Crystal record: AlInCl6 (C2/c)

This crystal was modelled from YInCl6 (C2) by rearranging the Y and In atoms into a pattern of space group C2/c, then replacing Y by Al.

Method
Structure relaxed by rev-vdW-DF2 in the program VASP. Also run on that structure: the hybrid HSE06+D3(BJ) (VASP). Relaxed separately: the machine-learned potential MACE-MPA-0+D3(BJ).

Computing times, on virtual CPUs of a shared Intel Xeon server
Method | k-points | One run
rev-vdW-DF2 (VASP) | 4×3×3 | 2.1 min on 6 CPUs
r2SCAN+D3(BJ) (VASP) | 4×3×3 | 5.3 min on 2 CPUs
Hartree-Fock (VASP) | 2×2×2 | 2.8 min on 12 CPUs
HSE06+D3(BJ) (VASP) | 2×2×2 | 2.8 min on 12 CPUs
MACE-MPA-0+D3(BJ) | n/a | under 1 s on 1 CPU
One run is the wall time to compute the 16-atom cell from scratch, at fixed geometry with those k-points, plus any analysis of its bands, orbitals and charges, which differs between methods.

Structure
The crystal is monoclinic (C2/c). Its primitive cell in extended XYZ format, in Å:
16
Lattice="-6.1164 0 -0.0058 1.0017 -5.4116 5.8941 1.0017 5.4116 5.8941" pbc="T T T"
Cl -4.231 -3.778 7.29
Cl -1.173 2.06 7.293
Cl -2.94 2.06 4.49
Cl 0.118 -3.778 4.493
Cl -3.068 -1.685 4.423
Cl -0.099 3.786 4.584
Cl -4.014 3.786 7.198
Cl -1.045 -1.685 7.36
Cl -1.957 -0.092 1.307
Cl -4.104 -0.033 7.357
Cl -0.01 -0.033 4.425
Cl -2.156 -0.092 10.475
Al 1.002 5.384 5.894
Al -2.057 3.721 5.891
In -2.057 0.141 5.891
In 1.002 -1.859 5.894

Properties
Method | Band gap (eV) | Formation energy (eV/atom) | Volume per atom (Å³) | Bulk modulus (GPa)
rev-vdW-DF2 | 3.58 | −1.476 | 24.38 | n/a
HSE06+D3(BJ) | 5.13 | n/a | n/a | n/a
MACE-MPA-0+D3(BJ) | n/a | −1.535 | 24.95 | 18

In rev-vdW-DF2 the gap is indirect; the valence edge is mainly Cl p; the conduction edge is mainly In s and Cl p. Hartree-Fock typically makes a semiconductor's gap 5.9 eV too wide. Hartree-Fock in the program VASP disagrees on the band gap, giving 12.68 eV.

Stability
At 0 K, MACE-MPA-0+D3(BJ) finds no imaginary vibration in a supercell of 32 atoms.